Relaxed structures: Sr3CaAl8

One point defect at a time was put into Sr3CaAl8: Al vacancy (site 1 of 4); Sr vacancy (next to 12 Al and 4 Sr); N interstitial. The perfect cell has 36 atoms. Its lattice was held, and the atoms relaxed.

A neutral Al vacancy (site 1 of 4) in Sr3CaAl8 (P3m1), 36-atom cell, relaxed in r2SCAN:
{"group": "P31m", "cell": {"a": 10.08, "c": 9.414}, "sites": [["Al", "1a", 0, 0, 0.9338], ["Al", "2b", "1/3", "2/3", 0.4381], ["Al", "2b", "1/3", "2/3", 0.9347], ["Al", "3c", 0, 0.1668, 0.6955], ["Al", "3c", 0, 0.8324, 0.1719], ["Al", "6d", 0.1629, 0.6667, 0.1823], ["Al", "6d", 0.1636, 0.497, 0.6873], ["Ca", "3c", 0, 0.6663, 0.8661], ["Sr", "3c", 0, 0.3325, 0.3683], ["Sr", "3c", 0, 0.3354, 0.0021], ["Sr", "3c", 0, 0.669, 0.5009]]}

A neutral Al vacancy (site 1 of 4) in Sr3CaAl8 (P3m1), 36-atom cell, relaxed in PBEsol:
{"group": "P31m", "cell": {"a": 10.003, "c": 9.344}, "sites": [["Al", "1a", 0, 0, 0.066], ["Al", "2b", "1/3", "2/3", 0.0651], ["Al", "2b", "1/3", "2/3", 0.5626], ["Al", "3c", 0, 0.167, 0.3057], ["Al", "3c", 0, 0.8323, 0.8267], ["Al", "6d", 0.1626, 0.6667, 0.8174], ["Al", "6d", 0.1631, 0.4966, 0.3129], ["Ca", "3c", 0, 0.6663, 0.1339], ["Sr", "3c", 0, 0.3328, 0.6318], ["Sr", "3c", 0, 0.3352, 0.9978], ["Sr", "3c", 0, 0.6689, 0.4991]]}

A neutral Sr vacancy (next to 12 Al and 4 Sr) in Sr3CaAl8 (P3m1), 36-atom cell, relaxed in r2SCAN:
{"group": "P31m", "cell": {"a": 10.08, "c": 9.414}, "sites": [["Al", "3c", 0, 0.4941, 0.1802], ["Al", "3c", 0, 0.6599, 0.436], ["Al", "3c", 0, 0.6667, 0.9366], ["Al", "3c", 0, 0.8361, 0.6963], ["Al", "6d", 0.1667, 0.6646, 0.6842], ["Al", "6d", 0.1677, 0.336, 0.1819], ["Ca", "3c", 0, 0.3316, 0.8664], ["Sr", "1a", 0, 0, 0.024], ["Sr", "2b", "1/3", "2/3", 0.3681], ["Sr", "2b", "1/3", "2/3", 0.9975], ["Sr", "3c", 0, 0.3125, 0.4945]]}

A neutral Sr vacancy (next to 12 Al and 4 Sr) in Sr3CaAl8 (P3m1), 36-atom cell, relaxed in PBEsol:
{"group": "P31m", "cell": {"a": 10.003, "c": 9.344}, "sites": [["Al", "3c", 0, 0.4942, 0.8191], ["Al", "3c", 0, 0.6603, 0.5639], ["Al", "3c", 0, 0.6665, 0.0634], ["Al", "3c", 0, 0.8363, 0.3051], ["Al", "6d", 0.1668, 0.3355, 0.8179], ["Al", "6d", 0.1675, 0.6646, 0.3156], ["Ca", "3c", 0, 0.3317, 0.1339], ["Sr", "1a", 0, 0, 0.9771], ["Sr", "2b", "1/3", "2/3", 0.0018], ["Sr", "2b", "1/3", "2/3", 0.632], ["Sr", "3c", 0, 0.3134, 0.5053]]}

A neutral N interstitial in Sr3CaAl8 (P3m1), 36-atom cell, relaxed in r2SCAN:
37
Lattice="0 0 9.414 0 10.0796 0 -8.7292 -5.0398 0" pbc="T T T"
Sr -5.841 -0.01 0.014
Sr -2.947 5.057 0.014
Al -7.334 -2.51 1.655
Al -4.249 -2.433 1.719
Al -2.93 -0.006 1.691
Al -7.294 2.518 1.685
Al -1.484 2.534 1.685
Al -4.413 2.56 1.734
Al -5.858 5.014 1.655
Al -0.008 5.008 1.734
Al -1.488 7.575 1.691
N -6.818 -3.916 2.844
Sr -0.103 -0.039 3.502
Sr -5.815 0.065 3.48
Sr -2.869 5.041 3.48
Al -5.723 -3.284 4.243
Al -2.944 1.705 4.163
Al -0.013 6.708 4.163
Sr -2.933 -1.673 4.733
Sr -0.006 3.332 4.718
Sr -5.864 3.399 4.718
Al -7.344 -4.22 6.53
Al -5.87 -1.639 6.479
Al -7.278 0.842 6.489
Al -1.48 0.846 6.482
Al -4.415 0.858 6.497
Al -2.928 3.386 6.489
Al -4.372 5.846 6.479
Al -1.482 5.858 6.497
Al -0.025 8.406 6.482
Ca -2.947 -1.681 8.143
Ca -0.031 3.339 8.185
Ca -5.871 3.374 8.185
Al -5.874 -3.371 8.754
Al -2.966 1.706 8.79
Al -0.023 6.689 8.79
Sr -0.062 -0.015 9.4

A neutral N interstitial in Sr3CaAl8 (P3m1), 36-atom cell, relaxed in PBEsol:
37
Lattice="0 0 9.3439 0 10.0033 0 -8.6631 -5.0016 0" pbc="T T T"
Sr -5.798 -0.009 0.016
Sr -2.924 5.017 0.016
Al -7.28 -2.474 1.642
Al -5.8 4.966 1.642
Al -4.242 -2.429 1.71
Al -2.909 -0.015 1.683
Al -7.234 2.497 1.677
Al -4.384 2.536 1.724
Al -1.471 2.52 1.677
Al -0.013 4.969 1.724
Al -1.485 7.522 1.683
N -6.785 -3.897 2.828
Sr -0.111 -0.044 3.476
Sr -5.775 0.063 3.455
Sr -2.85 5.001 3.455
Al -2.922 1.691 4.118
Al -0.013 6.658 4.118
Al -5.663 -3.249 4.204
Sr -8.661 -1.699 4.678
Sr -2.909 -1.659 4.695
Sr -5.819 3.382 4.678
Al -5.823 -1.618 6.436
Al -7.219 0.836 6.435
Al -4.387 0.849 6.444
Al -1.459 0.835 6.433
Al -2.902 3.364 6.435
Al -4.33 5.799 6.436
Al -1.476 5.809 6.444
Al -0.024 8.352 6.433
Al -7.287 -4.187 6.481
Ca -2.923 -1.667 8.087
Ca -5.825 3.348 8.122
Ca -0.03 3.314 8.122
Al -5.819 -3.339 8.699
Al -2.943 1.691 8.728
Al -0.025 6.639 8.728
Sr -0.055 -0.011 9.338
